Relaxed structures: AgAlO2

In AgAlO2, a fraction x of the O atoms was replaced by S. Every composition used one cell of 16 atoms with 8 of these sites, and the atoms and the lattice relaxed.

Ag2Al2SO3 (Pc), relaxed in PBEsol (our DFT code):
{"group": "Pc", "cell": {"a": 5.862, "b": 5.307, "c": 8.78, "beta": 123.13}, "sites": [["Ag", "2a", 0.153, 0.2703, 0.6432], ["Ag", "2a", 0.3439, 0.1652, 0.4013], ["Al", "2a", 0.6604, 0.3343, 0.1212], ["Al", "2a", 0.8306, 0.164, 0.8473], ["O", "2a", 0.6117, 0.2178, 0.9202], ["O", "2a", 0.7468, 0.3448, 0.6559], ["O", "2a", 0.8756, 0.1518, 0.314], ["S", "2a", 0.2485, 0.28, 0.0969]]}

Ag2Al2SO3 (Pc), relaxed in r2SCAN (our DFT code):
{"group": "Pc", "cell": {"a": 5.884, "b": 5.332, "c": 8.857, "beta": 122.9}, "sites": [["Ag", "2a", 0.1482, 0.2634, 0.6416], ["Ag", "2a", 0.3496, 0.1749, 0.4018], ["Al", "2a", 0.6622, 0.3273, 0.1225], ["Al", "2a", 0.8294, 0.1703, 0.8476], ["O", "2a", 0.6153, 0.2173, 0.9231], ["O", "2a", 0.7465, 0.3546, 0.6611], ["O", "2a", 0.8723, 0.141, 0.3095], ["S", "2a", 0.2469, 0.2822, 0.0927]]}

Ag2Al2SO3 (Pc), relaxed in LDA (CP2K):
{"group": "Pc", "cell": {"a": 5.801, "b": 5.248, "c": 8.664, "beta": 123.3}, "sites": [["Ag", "2a", 0.1516, 0.2665, 0.6457], ["Ag", "2a", 0.3428, 0.1663, 0.4026], ["Al", "2a", 0.6604, 0.3355, 0.1204], ["Al", "2a", 0.8313, 0.1631, 0.8469], ["O", "2a", 0.6107, 0.2168, 0.9188], ["O", "2a", 0.7474, 0.3427, 0.654], ["O", "2a", 0.8772, 0.1537, 0.3149], ["S", "2a", 0.2489, 0.2843, 0.0968]]}

Ag4Al4S5O3 (P1), relaxed in PBEsol (our DFT code):
16
Lattice="6.469 -0.0421 -0.0094 -0.0518 7.5387 -0.1051 -0.0097 -0.0823 5.7987" pbc="T T T"
Ag 0.587 1.228 0.013
Ag 3.341 2.623 -0.017
Al 3.544 6.777 0.032
O 3.391 6.958 1.78
S 0.421 4.564 2.048
S 3.986 2.497 2.385
S 0.729 0.912 2.457
Ag 2.877 4.72 2.617
Ag 5.523 6.429 2.754
Al 2.902 0.616 3.073
Al 6.11 2.716 3.107
O 3.018 0.41 4.824
O 6.23 3.062 4.814
S 2.551 4.768 5.107
S 5.722 6.481 5.209
Al 0.33 4.549 5.616

Ag4Al4S5O3 (P1), relaxed in r2SCAN (our DFT code):
16
Lattice="6.517 -0.0358 -0.0064 -0.044 7.6864 -0.1326 -0.0074 -0.1055 5.7655" pbc="T T T"
Al 3.536 6.914 -0.016
O 3.377 7.13 1.72
S 0.394 4.602 2.052
S 4.009 2.518 2.415
S 0.725 0.967 2.482
Ag 2.933 4.84 2.551
Ag 5.564 6.582 2.672
Al 2.902 0.626 3.042
Al 6.133 2.77 3.111
O 3.041 0.381 4.775
O 6.246 3.125 4.81
S 2.533 4.863 5.099
S 5.727 6.522 5.191
Al 0.315 4.6 5.596
Ag 0.637 1.063 5.716
Ag 3.638 2.64 5.669

Ag4Al4S5O3 (P1), relaxed in LDA (CP2K):
16
Lattice="6.315 -0.0606 -0.0121 -0.0726 7.462 -0.0766 -0.0114 -0.0606 5.7697" pbc="T T T"
Ag 0.697 1.206 -0.003
Al 3.435 6.699 0.04
O 3.261 6.91 1.77
S 0.386 4.526 2.07
S 0.641 0.905 2.438
S 3.826 2.509 2.364
Ag 2.802 4.75 2.682
Ag 5.316 6.331 2.784
Al 2.792 0.62 3.035
Al 5.917 2.681 3.118
O 2.925 0.412 4.773
O 6.007 3.006 4.823
S 2.489 4.695 5.136
S 5.594 6.422 5.213
Al 0.284 4.494 5.627
Ag 3.466 2.499 5.69

Ag2Al2S3O (Pc), relaxed in PBEsol (our DFT code):
{"group": "Pc", "cell": {"a": 6.107, "b": 6.38, "c": 9.566, "beta": 127.0}, "sites": [["Ag", "2a", 0.6445, 0.3272, 0.6438], ["Ag", "2a", 0.8575, 0.1265, 0.3671], ["Al", "2a", 0.1181, 0.3119, 0.1012], ["Al", "2a", 0.3345, 0.1878, 0.8764], ["O", "2a", 0.0959, 0.2153, 0.9213], ["S", "2a", 0.2254, 0.3411, 0.6302], ["S", "2a", 0.4438, 0.1433, 0.355], ["S", "2a", 0.7508, 0.3077, 0.1049]]}

Ag2Al2S3O (Pc), relaxed in r2SCAN (our DFT code):
{"group": "Pc", "cell": {"a": 6.108, "b": 6.432, "c": 9.566, "beta": 125.6}, "sites": [["Ag", "2a", 0.6583, 0.3204, 0.6486], ["Ag", "2a", 0.8608, 0.1365, 0.3713], ["Al", "2a", 0.1168, 0.3108, 0.101], ["Al", "2a", 0.3342, 0.1886, 0.8756], ["O", "2a", 0.1004, 0.2169, 0.924], ["S", "2a", 0.2274, 0.3462, 0.6336], ["S", "2a", 0.4289, 0.1419, 0.3486], ["S", "2a", 0.7435, 0.3041, 0.0973]]}

Ag2Al2S3O (Pc), relaxed in LDA (CP2K):
{"group": "Pc", "cell": {"a": 6.061, "b": 6.287, "c": 9.469, "beta": 127.31}, "sites": [["Ag", "2a", 0.6491, 0.3174, 0.6523], ["Ag", "2a", 0.8505, 0.1106, 0.3589], ["Al", "2a", 0.1181, 0.315, 0.1019], ["Al", "2a", 0.3363, 0.1879, 0.8762], ["O", "2a", 0.0991, 0.2166, 0.9225], ["S", "2a", 0.2191, 0.3359, 0.6255], ["S", "2a", 0.4476, 0.1456, 0.3572], ["S", "2a", 0.7508, 0.3143, 0.1055]]}

AgAlS2 (Pna21), relaxed in LDA (CP2K):
{"group": "Pna2_1", "cell": {"a": 6.515, "b": 7.782, "c": 6.368}, "sites": [["Ag", "4a", 0.0909, 0.1264, 0.0118], ["Al", "4a", 0.0716, 0.6258, 0.001], ["S", "4a", 0.0598, 0.6103, 0.3539], ["S", "4a", 0.0983, 0.1381, 0.3981]]}
